Relaxed structures: PdCo2Pt5Ni2

A uniaxial stress strained PdCo2Pt5Ni2 along [100]. Positive strain is tensile. Indices refer to the conventional cell of the ordered crystal (P2/m). The atoms and the rest of the lattice relaxed, so that the only stress is the imposed one.

PdCo2Pt5Ni2 (P2/m), spin-polarized, relaxed in r2SCAN:
{"group": "P2/m", "cell": {"a": 4.61, "b": 2.707, "c": 11.025, "beta": 96.67}, "sites": [["Co", "2n", 0.309, 0.5, 0.4057], ["Ni", "2n", 0.1054, 0.5, 0.7984], ["Pd", "1e", 0.5, 0.5, 0], ["Pt", "1a", 0, 0, 0], ["Pt", "2m", 0.1933, 0, 0.6003], ["Pt", "2m", 0.3869, 0, 0.21]]}

PdCo2Pt5Ni2 (P2/m), spin-polarized, relaxed in r2SCAN+rVV10:
{"group": "P2/m", "cell": {"a": 4.59, "b": 2.697, "c": 10.976, "beta": 96.58}, "sites": [["Co", "2n", 0.3092, 0.5, 0.4058], ["Ni", "2n", 0.1055, 0.5, 0.7987], ["Pd", "1e", 0.5, 0.5, 0], ["Pt", "1a", 0, 0, 0], ["Pt", "2m", 0.1928, 0, 0.6005], ["Pt", "2m", 0.3869, 0, 0.2099]]}

PdCo2Pt5Ni2 (P2/m), spin-polarized, relaxed in HSE06:
{"group": "P2/m", "cell": {"a": 4.62, "b": 2.783, "c": 11.065, "beta": 93.68}, "sites": [["Co", "2n", 0.3013, 0.5, 0.4055], ["Ni", "2n", 0.1367, 0.5, 0.8039], ["Pd", "1e", 0.5, 0.5, 0], ["Pt", "1a", 0, 0, 0], ["Pt", "2m", 0.1939, 0, 0.6029], ["Pt", "2m", 0.3699, 0, 0.2096]]}

PdCo2Pt5Ni2 (P2/m), -2% uniaxial strain along [100], spin-polarized, relaxed in r2SCAN:
{"group": "P2/m", "cell": {"a": 4.518, "b": 2.725, "c": 11.064, "beta": 95.93}, "sites": [["Co", "2n", 0.3105, 0.5, 0.4063], ["Ni", "2n", 0.1075, 0.5, 0.799], ["Pd", "1e", 0.5, 0.5, 0], ["Pt", "1a", 0, 0, 0], ["Pt", "2m", 0.1916, 0, 0.6008], ["Pt", "2m", 0.3867, 0, 0.2104]]}

PdCo2Pt5Ni2 (P2/m), -2% uniaxial strain along [100], spin-polarized, relaxed in PBEsol:
{"group": "P2/m", "cell": {"a": 4.48, "b": 2.706, "c": 10.946, "beta": 95.82}, "sites": [["Co", "2n", 0.3075, 0.5, 0.4055], ["Ni", "2n", 0.1074, 0.5, 0.7985], ["Pd", "1e", 0.5, 0.5, 0], ["Pt", "1a", 0, 0, 0], ["Pt", "2m", 0.195, 0, 0.5996], ["Pt", "2m", 0.386, 0, 0.2101]]}

PdCo2Pt5Ni2 (P2/m), -2% uniaxial strain along [100], spin-polarized, relaxed in HSE06:
{"group": "P2/m", "cell": {"a": 4.529, "b": 2.816, "c": 11.068, "beta": 92.21}, "sites": [["Co", "2n", 0.3063, 0.5, 0.4074], ["Ni", "2n", 0.1416, 0.5, 0.805], ["Pd", "1e", 0.5, 0.5, 0], ["Pt", "1a", 0, 0, 0], ["Pt", "2m", 0.1891, 0, 0.6047], ["Pt", "2m", 0.3644, 0, 0.2104]]}

PdCo2Pt5Ni2 (P2/m), -1% uniaxial strain along [100], spin-polarized, relaxed in r2SCAN:
{"group": "P2/m", "cell": {"a": 4.564, "b": 2.715, "c": 11.046, "beta": 96.31}, "sites": [["Co", "2n", 0.3096, 0.5, 0.4059], ["Ni", "2n", 0.1064, 0.5, 0.7987], ["Pd", "1e", 0.5, 0.5, 0], ["Pt", "1a", 0, 0, 0], ["Pt", "2m", 0.1926, 0, 0.6005], ["Pt", "2m", 0.3869, 0, 0.2102]]}

PdCo2Pt5Ni2 (P2/m), -1% uniaxial strain along [100], spin-polarized, relaxed in PBEsol:
{"group": "P2/m", "cell": {"a": 4.526, "b": 2.695, "c": 10.932, "beta": 96.2}, "sites": [["Co", "2n", 0.3073, 0.5, 0.4054], ["Ni", "2n", 0.1066, 0.5, 0.7984], ["Pd", "1e", 0.5, 0.5, 0], ["Pt", "1a", 0, 0, 0], ["Pt", "2m", 0.1954, 0, 0.5995], ["Pt", "2m", 0.386, 0, 0.21]]}

PdCo2Pt5Ni2 (P2/m), -1% uniaxial strain along [100], spin-polarized, relaxed in HSE06:
{"group": "P2/m", "cell": {"a": 4.574, "b": 2.797, "c": 11.072, "beta": 93.0}, "sites": [["Co", "2n", 0.3036, 0.5, 0.4064], ["Ni", "2n", 0.1386, 0.5, 0.8045], ["Pd", "1e", 0.5, 0.5, 0], ["Pt", "1a", 0, 0, 0], ["Pt", "2m", 0.1918, 0, 0.6038], ["Pt", "2m", 0.3678, 0, 0.21]]}

PdCo2Pt5Ni2 (P2/m), +1% uniaxial strain along [100], spin-polarized, relaxed in r2SCAN:
{"group": "P2/m", "cell": {"a": 4.657, "b": 2.7, "c": 11.002, "beta": 96.99}, "sites": [["Co", "2n", 0.3083, 0.5, 0.4055], ["Ni", "2n", 0.1043, 0.5, 0.7982], ["Pd", "1e", 0.5, 0.5, 0], ["Pt", "1a", 0, 0, 0], ["Pt", "2m", 0.1939, 0, 0.6002], ["Pt", "2m", 0.3868, 0, 0.2099]]}

PdCo2Pt5Ni2 (P2/m), +1% uniaxial strain along [100], spin-polarized, relaxed in PBEsol:
{"group": "P2/m", "cell": {"a": 4.618, "b": 2.677, "c": 10.895, "beta": 96.87}, "sites": [["Co", "2n", 0.3071, 0.5, 0.4052], ["Ni", "2n", 0.1051, 0.5, 0.7982], ["Pd", "1e", 0.5, 0.5, 0], ["Pt", "1a", 0, 0, 0], ["Pt", "2m", 0.196, 0, 0.5995], ["Pt", "2m", 0.3859, 0, 0.2098]]}

PdCo2Pt5Ni2 (P2/m), +1% uniaxial strain along [100], spin-polarized, relaxed in HSE06:
{"group": "P2/m", "cell": {"a": 4.664, "b": 2.773, "c": 11.049, "beta": 94.16}, "sites": [["Co", "2n", 0.2996, 0.5, 0.4047], ["Ni", "2n", 0.1356, 0.5, 0.8035], ["Pd", "1e", 0.5, 0.5, 0], ["Pt", "1a", 0, 0, 0], ["Pt", "2m", 0.1954, 0, 0.6023], ["Pt", "2m", 0.3714, 0, 0.2093]]}

PdCo2Pt5Ni2 (P2/m), +2% uniaxial strain along [100], spin-polarized, relaxed in r2SCAN:
{"group": "P2/m", "cell": {"a": 4.703, "b": 2.694, "c": 10.976, "beta": 97.3}, "sites": [["Co", "2n", 0.3078, 0.5, 0.4054], ["Ni", "2n", 0.1031, 0.5, 0.7981], ["Pd", "1e", 0.5, 0.5, 0], ["Pt", "1a", 0, 0, 0], ["Pt", "2m", 0.1944, 0, 0.6001], ["Pt", "2m", 0.3865, 0, 0.2098]]}

PdCo2Pt5Ni2 (P2/m), +2% uniaxial strain along [100], spin-polarized, relaxed in PBEsol:
{"group": "P2/m", "cell": {"a": 4.663, "b": 2.67, "c": 10.873, "beta": 97.18}, "sites": [["Co", "2n", 0.3071, 0.5, 0.4052], ["Ni", "2n", 0.1042, 0.5, 0.7981], ["Pd", "1e", 0.5, 0.5, 0], ["Pt", "1a", 0, 0, 0], ["Pt", "2m", 0.1962, 0, 0.5996], ["Pt", "2m", 0.3857, 0, 0.2097]]}

PdCo2Pt5Ni2 (P2/m), +2% uniaxial strain along [100], spin-polarized, relaxed in r2SCAN+rVV10:
{"group": "P2/m", "cell": {"a": 4.681, "b": 2.684, "c": 10.93, "beta": 97.24}, "sites": [["Co", "2n", 0.308, 0.5, 0.4054], ["Ni", "2n", 0.1033, 0.5, 0.7983], ["Pd", "1e", 0.5, 0.5, 0], ["Pt", "1a", 0, 0, 0], ["Pt", "2m", 0.194, 0, 0.6003], ["Pt", "2m", 0.3867, 0, 0.2097]]}

PdCo2Pt5Ni2 (P2/m), +2% uniaxial strain along [100], spin-polarized, relaxed in HSE06:
{"group": "P2/m", "cell": {"a": 4.71, "b": 2.764, "c": 11.031, "beta": 94.61}, "sites": [["Co", "2n", 0.298, 0.5, 0.4041], ["Ni", "2n", 0.1347, 0.5, 0.8033], ["Pd", "1e", 0.5, 0.5, 0], ["Pt", "1a", 0, 0, 0], ["Pt", "2m", 0.1966, 0, 0.6018], ["Pt", "2m", 0.3727, 0, 0.2091]]}

PdCo2Pt5Ni2 (P2/m), +2% uniaxial strain along [100], other dimensions held, spin-polarized, relaxed in r2SCAN:
{"group": "P2/m", "cell": {"a": 4.703, "b": 2.707, "c": 11.029, "beta": 96.8}, "sites": [["Co", "2n", 0.309, 0.5, 0.4057], ["Ni", "2n", 0.1031, 0.5, 0.7983], ["Pd", "1e", 0.5, 0.5, 0], ["Pt", "1a", 0, 0, 0], ["Pt", "2m", 0.1935, 0, 0.6001], ["Pt", "2m", 0.3875, 0, 0.2101]]}

PdCo2Pt5Ni2 (P2/m), +2% uniaxial strain along [100], other dimensions held, spin-polarized, relaxed in PBEsol:
{"group": "P2/m", "cell": {"a": 4.663, "b": 2.685, "c": 10.917, "beta": 96.68}, "sites": [["Co", "2n", 0.3083, 0.5, 0.4054], ["Ni", "2n", 0.1039, 0.5, 0.7984], ["Pd", "1e", 0.5, 0.5, 0], ["Pt", "1a", 0, 0, 0], ["Pt", "2m", 0.1953, 0, 0.5996], ["Pt", "2m", 0.3865, 0, 0.21]]}

PdCo2Pt5Ni2 (P2/m), +2% uniaxial strain along [100], other dimensions held, spin-polarized, relaxed in HSE06:
{"group": "P2/m", "cell": {"a": 4.711, "b": 2.784, "c": 11.066, "beta": 93.74}, "sites": [["Co", "2n", 0.3003, 0.5, 0.4048], ["Ni", "2n", 0.1374, 0.5, 0.8039], ["Pd", "1e", 0.5, 0.5, 0], ["Pt", "1a", 0, 0, 0], ["Pt", "2m", 0.1946, 0, 0.6023], ["Pt", "2m", 0.3708, 0, 0.2094]]}
